Relaxed structures: Si12CN15

A second C atom was put on N sites at different distances from the first, in C-doped Si3N4. All runs used one cell of 28 atoms, in which the atoms and the lattice relaxed.

Si12CN15 (P3), spin-polarized, relaxed in PBEsol (VASP):
{"group": "P3", "cell": {"a": 7.811, "c": 5.638}, "sites": [["C", "1a", 0, 0, 0.637], ["N", "1b", "1/3", "2/3", 0.4891], ["N", "1b", "1/3", "2/3", 0.9913], ["N", "1c", "2/3", "1/3", 0.1345], ["N", "3d", 0.0148, 0.3493, 0.2364], ["N", "3d", 0.0149, 0.3537, 0.74], ["N", "3d", 0.2894, 0.2785, 0.9689], ["N", "3d", 0.3855, 0.3251, 0.467], ["Si", "3d", 0.0801, 0.4987, 0.4888], ["Si", "3d", 0.166, 0.4136, 0.9887], ["Si", "3d", 0.2615, 0.1588, 0.6957], ["Si", "3d", 0.417, 0.237, 0.1948]]}

Si6CN7 (P1), close pair, spin-polarized, relaxed in PBEsol (VASP):
28
Lattice="-0.023 -0.0186 5.6769 7.7984 -0.0419 -0.0319 -3.9355 6.8362 -0.0064" pbc="T T T"
N -0.048 4.516 0.778
Si 1.321 3.48 1.07
Si -1.627 3.876 1.122
Si 0.176 6.215 1.095
N 6.53 2.126 1.322
N 2.6 4.648 1.301
N -1.457 6.814 1.304
N 1.161 2.635 2.597
N -2.236 4.523 2.632
N 0.98 6.431 2.64
Si -0.315 1.706 2.74
Si 2.534 5.64 2.742
Si -2.309 6.255 2.73
N 3.849 6.779 2.71
C 3.925 2.225 3.641
Si 4.112 0.439 3.947
Si 2.259 2.935 3.919
Si 5.298 3.405 3.944
C -1.205 2.207 4.218
N 2.614 4.64 4.153
N -1.499 6.793 4.162
N 4.914 0.2 5.493
N 1.64 2.32 5.457
N 5.006 4.171 5.495
Si 1.614 0.555 5.586
Si 6.436 1.063 5.619
Si 3.516 5.071 5.589
N 3.838 6.773 5.604

Si6CN7 (P1), middle pair, spin-polarized, relaxed in PBEsol (VASP):
28
Lattice="-0.0226 0.0165 5.6682 7.8328 0.0392 -0.0314 -3.8825 6.7813 0.0355" pbc="T T T"
N 0.032 4.544 0.801
Si 1.353 3.443 1.121
Si -1.547 3.882 1.112
Si 0.252 6.241 1.132
N -1.216 2.172 1.336
C 2.721 4.622 1.363
N -1.405 6.778 1.351
N -2.176 4.472 2.644
N 1.121 2.663 2.673
N 1.054 6.499 2.669
N -0.005 0.019 2.793
Si -0.332 1.721 2.786
Si 2.607 5.711 2.814
Si -2.246 6.22 2.783
C 3.895 2.315 3.633
Si 4.115 0.536 3.938
Si 5.338 3.383 3.912
Si 2.245 3.003 3.962
N -1.232 2.155 4.191
N 2.642 4.705 4.215
N -1.419 6.764 4.204
N 5.141 4.222 5.443
N 4.944 0.342 5.486
N 1.646 2.341 5.48
N -0.018 0.023 5.595
Si 1.623 0.596 5.574
Si 6.488 1.188 5.581
Si 3.643 5.122 5.576

Si6CN7 (P3), far pair, spin-polarized, relaxed in PBEsol (VASP):
{"group": "P3", "cell": {"a": 7.902, "c": 5.572}, "sites": [["C", "1a", 0, 0, 0.5081], ["C", "1b", "1/3", "2/3", 0.3646], ["N", "1a", 0, 0, 0.0065], ["N", "1c", "2/3", "1/3", 0.8755], ["N", "3d", 0.0442, 0.6582, 0.0313], ["N", "3d", 0.3224, 0.005, 0.2562], ["N", "3d", 0.3227, 0.0039, 0.7647], ["N", "3d", 0.403, 0.3443, 0.5321], ["Si", "3d", 0.0732, 0.5649, 0.3057], ["Si", "3d", 0.0866, 0.2558, 0.0095], ["Si", "3d", 0.2624, 0.0908, 0.5085], ["Si", "3d", 0.5153, 0.4285, 0.8096]]}
